Relaxed structures: Ga2Al3BAs6

Biaxial strain was applied to Ga2Al3BAs6 in the (010) plane. Positive strain is tensile. Indices refer to the conventional cell of the ordered crystal (Cm). The atoms and the rest of the lattice relaxed, so that the only stress is the imposed one.

Ga2Al3BAs6 (Cm), relaxed in PBEsol (GPAW):
{"group": "Cm", "cell": {"a": 20.351, "b": 3.909, "c": 6.811, "beta": 109.2}, "sites": [["Al", "2a", 0.1643, 0.5, 0.325], ["Al", "2a", 0.3365, 0, 0.6746], ["Al", "2a", 0.4998, 0, 0.4988], ["As", "2a", 0.1111, 0, 0.1162], ["As", "2a", 0.1253, 0.5, 0.6233], ["As", "2a", 0.2888, 0, 0.9569], ["As", "2a", 0.2936, 0.5, 0.4555], ["As", "2a", 0.464, 0.5, 0.2651], ["As", "2a", 0.4659, 0, 0.8278], ["B", "2a", 0.0014, 0, 0.0066], ["Ga", "2a", 0.1623, 0, 0.8385], ["Ga", "2a", 0.337, 0.5, 0.1618]]}

Ga2Al3BAs6 (Cm), -1.2% biaxial strain in the (010) plane, relaxed in r2SCAN (VASP):
{"group": "Cm", "cell": {"a": 20.072, "b": 3.936, "c": 6.72, "beta": 109.2}, "sites": [["Al", "2a", 0.1642, 0.5, 0.3239], ["Al", "2a", 0.3361, 0, 0.6729], ["Al", "2a", 0.4995, 0, 0.4981], ["As", "2a", 0.1123, 0, 0.1169], ["As", "2a", 0.1257, 0.5, 0.6248], ["As", "2a", 0.2891, 0, 0.9587], ["As", "2a", 0.2937, 0.5, 0.457], ["As", "2a", 0.4636, 0.5, 0.2678], ["As", "2a", 0.4656, 0, 0.8259], ["B", "2a", 0.0015, 0, 0.0075], ["Ga", "2a", 0.1624, 0, 0.8357], ["Ga", "2a", 0.3362, 0.5, 0.1607]]}

Ga2Al3BAs6 (Cm), -1.2% biaxial strain in the (010) plane, relaxed in PBEsol (GPAW):
{"group": "Cm", "cell": {"a": 20.106, "b": 3.939, "c": 6.729, "beta": 109.2}, "sites": [["Al", "2a", 0.1645, 0.5, 0.3232], ["Al", "2a", 0.3365, 0, 0.6737], ["Al", "2a", 0.4991, 0, 0.4982], ["As", "2a", 0.1114, 0, 0.1174], ["As", "2a", 0.1254, 0.5, 0.6235], ["As", "2a", 0.2888, 0, 0.9579], ["As", "2a", 0.294, 0.5, 0.4573], ["As", "2a", 0.4641, 0.5, 0.2665], ["As", "2a", 0.4662, 0, 0.8292], ["B", "2a", 0.0013, 0, 0.0068], ["Ga", "2a", 0.1619, 0, 0.8362], ["Ga", "2a", 0.3367, 0.5, 0.1602]]}

Ga2Al3BAs6 (Cm), +1.2% biaxial strain in the (010) plane, relaxed in r2SCAN (VASP):
{"group": "Cm", "cell": {"a": 20.559, "b": 3.884, "c": 6.883, "beta": 109.2}, "sites": [["Al", "2a", 0.0006, 0.5, 0.4989], ["Al", "2a", 0.164, 0.5, 0.3267], ["Al", "2a", 0.3362, 0, 0.6746], ["As", "2a", 0.1117, 0, 0.1151], ["As", "2a", 0.1254, 0.5, 0.6241], ["As", "2a", 0.2891, 0, 0.9569], ["As", "2a", 0.2929, 0.5, 0.4543], ["As", "2a", 0.4633, 0.5, 0.2657], ["As", "2a", 0.4652, 0, 0.8239], ["B", "2a", 0.0015, 0, 0.0069], ["Ga", "2a", 0.1631, 0, 0.8394], ["Ga", "2a", 0.3368, 0.5, 0.1635]]}

Ga2Al3BAs6 (Cm), +1.2% biaxial strain in the (010) plane, relaxed in PBEsol (GPAW):
{"group": "Cm", "cell": {"a": 20.595, "b": 3.882, "c": 6.892, "beta": 109.2}, "sites": [["Al", "2a", 0.0003, 0.5, 0.4992], ["Al", "2a", 0.1642, 0.5, 0.3263], ["Al", "2a", 0.3366, 0, 0.6755], ["As", "2a", 0.1108, 0, 0.1151], ["As", "2a", 0.1251, 0.5, 0.6228], ["As", "2a", 0.2887, 0, 0.956], ["As", "2a", 0.2932, 0.5, 0.4542], ["As", "2a", 0.4638, 0.5, 0.264], ["As", "2a", 0.4658, 0, 0.8269], ["B", "2a", 0.0014, 0, 0.0066], ["Ga", "2a", 0.1627, 0, 0.8402], ["Ga", "2a", 0.3373, 0.5, 0.1633]]}

Ga2Al3BAs6 (Cm), +2.4% biaxial strain in the (010) plane, relaxed in r2SCAN (VASP):
{"group": "Cm", "cell": {"a": 20.803, "b": 3.864, "c": 6.965, "beta": 109.2}, "sites": [["Al", "2a", 0.001, 0.5, 0.499], ["Al", "2a", 0.164, 0.5, 0.3277], ["Al", "2a", 0.3363, 0, 0.6756], ["As", "2a", 0.1116, 0, 0.1143], ["As", "2a", 0.1252, 0.5, 0.6233], ["As", "2a", 0.289, 0, 0.9562], ["As", "2a", 0.2927, 0.5, 0.4538], ["As", "2a", 0.4631, 0.5, 0.2649], ["As", "2a", 0.4652, 0, 0.8236], ["B", "2a", 0.0016, 0, 0.0069], ["Ga", "2a", 0.1634, 0, 0.8401], ["Ga", "2a", 0.3368, 0.5, 0.1646]]}

Ga2Al3BAs6 (Cm), +2.4% biaxial strain in the (010) plane, relaxed in PBEsol (GPAW):
{"group": "Cm", "cell": {"a": 20.839, "b": 3.859, "c": 6.974, "beta": 109.2}, "sites": [["Al", "2a", 0.0008, 0.5, 0.4994], ["Al", "2a", 0.1641, 0.5, 0.3273], ["Al", "2a", 0.3366, 0, 0.6764], ["As", "2a", 0.1106, 0, 0.1141], ["As", "2a", 0.125, 0.5, 0.6223], ["As", "2a", 0.2887, 0, 0.9553], ["As", "2a", 0.2929, 0.5, 0.4533], ["As", "2a", 0.4637, 0.5, 0.2631], ["As", "2a", 0.4657, 0, 0.8264], ["B", "2a", 0.0015, 0, 0.0066], ["Ga", "2a", 0.163, 0, 0.8413], ["Ga", "2a", 0.3374, 0.5, 0.1645]]}

Ga2Al3BAs6 (Cm), +2.4% biaxial strain in the (010) plane, other dimensions held, relaxed in r2SCAN (VASP):
{"group": "Cm", "cell": {"a": 20.803, "b": 3.908, "c": 6.965, "beta": 109.2}, "sites": [["Al", "2a", 0.0009, 0.5, 0.4984], ["Al", "2a", 0.1638, 0.5, 0.3271], ["Al", "2a", 0.3362, 0, 0.6749], ["As", "2a", 0.1118, 0, 0.1149], ["As", "2a", 0.1253, 0.5, 0.6239], ["As", "2a", 0.2892, 0, 0.9567], ["As", "2a", 0.2928, 0.5, 0.4545], ["As", "2a", 0.4632, 0.5, 0.2655], ["As", "2a", 0.4653, 0, 0.8236], ["B", "2a", 0.0018, 0, 0.0077], ["Ga", "2a", 0.1633, 0, 0.8391], ["Ga", "2a", 0.3365, 0.5, 0.1637]]}

Ga2Al3BAs6 (Cm), +2.4% biaxial strain in the (010) plane, other dimensions held, relaxed in PBEsol (GPAW):
{"group": "Cm", "cell": {"a": 20.839, "b": 3.909, "c": 6.974, "beta": 109.2}, "sites": [["Al", "2a", 0.0007, 0.5, 0.4987], ["Al", "2a", 0.1638, 0.5, 0.3266], ["Al", "2a", 0.3365, 0, 0.6755], ["As", "2a", 0.1108, 0, 0.1146], ["As", "2a", 0.1251, 0.5, 0.6231], ["As", "2a", 0.2889, 0, 0.9561], ["As", "2a", 0.293, 0.5, 0.4541], ["As", "2a", 0.4637, 0.5, 0.2637], ["As", "2a", 0.4657, 0, 0.8265], ["B", "2a", 0.0016, 0, 0.0073], ["Ga", "2a", 0.1629, 0, 0.8401], ["Ga", "2a", 0.3371, 0.5, 0.1636]]}
